Relaxed structures: CuO

One point defect at a time was put into CuO: O vacancy; Cu vacancy. The perfect cell has 32 atoms. Its lattice was held, and the atoms relaxed.

A neutral Cu vacancy in CuO (P42/mmc), 32-atom cell, relaxed in PBE (Quantum ESPRESSO):
{"group": "Fmmm", "cell": {"a": 10.319, "b": 11.772, "c": 11.772}, "sites": [["Cu", "4b", 0, 0, 0.5], ["Cu", "8c", 0, 0.25, 0.25], ["Cu", "8h", 0, 0.2474, 0], ["Cu", "8i", 0, 0, 0.2477], ["Cu", "32p", 0.2498, 0.1243, 0.3721], ["O", "16n", 0.123, 0, 0.3775], ["O", "16n", 0.1341, 0, 0.1399], ["O", "32p", 0.1254, 0.2492, 0.1246]]}
